Relaxed structures: AlTaO4

Biaxial strain was applied to AlTaO4 in the (001) plane. Positive strain is tensile. Indices refer to the conventional cell of the ordered crystal (C2/c). The atoms and the rest of the lattice relaxed, so that the only stress is the imposed one.

AlTaO4 (C2/c), +0.75% biaxial strain in the (001) plane, relaxed in PBEsol (GPAW):
{"group": "C2/c", "cell": {"a": 6.376, "b": 10.084, "c": 4.719, "beta": 131.25}, "sites": [["Al", "4e", 0, 0.4047, 0.75], ["O", "8f", 0.168, 0.2941, 0.6472], ["O", "8f", 0.2337, 0.0382, 0.7607], ["Ta", "4e", 0, 0.1318, 0.25]]}

AlTaO4 (C2/c), +1.5% biaxial strain in the (001) plane, relaxed in PBEsol (GPAW):
{"group": "C2/c", "cell": {"a": 6.424, "b": 10.159, "c": 4.717, "beta": 131.79}, "sites": [["Al", "4e", 0, 0.0994, 0.75], ["O", "8f", 0.1712, 0.2052, 0.6491], ["O", "8f", 0.2313, 0.4605, 0.764], ["Ta", "4e", 0, 0.3693, 0.25]]}

AlTaO4 (C2/c), +2.25% biaxial strain in the (001) plane, relaxed in PBEsol (GPAW):
{"group": "C2/c", "cell": {"a": 6.471, "b": 10.234, "c": 4.717, "beta": 132.37}, "sites": [["Al", "4e", 0, 0.1044, 0.75], ["O", "8f", 0.1747, 0.2047, 0.6511], ["O", "8f", 0.2287, 0.4591, 0.768], ["Ta", "4e", 0, 0.3706, 0.25]]}

AlTaO4 (C2/c), +2.25% biaxial strain in the (001) plane, other dimensions held, relaxed in PBEsol (GPAW):
{"group": "C2/c", "cell": {"a": 6.471, "b": 10.234, "c": 4.767, "beta": 131.38}, "sites": [["Al", "4e", 0, 0.0983, 0.75], ["O", "8f", 0.1718, 0.2039, 0.6482], ["O", "8f", 0.2308, 0.4598, 0.7619], ["Ta", "4e", 0, 0.3693, 0.25]]}
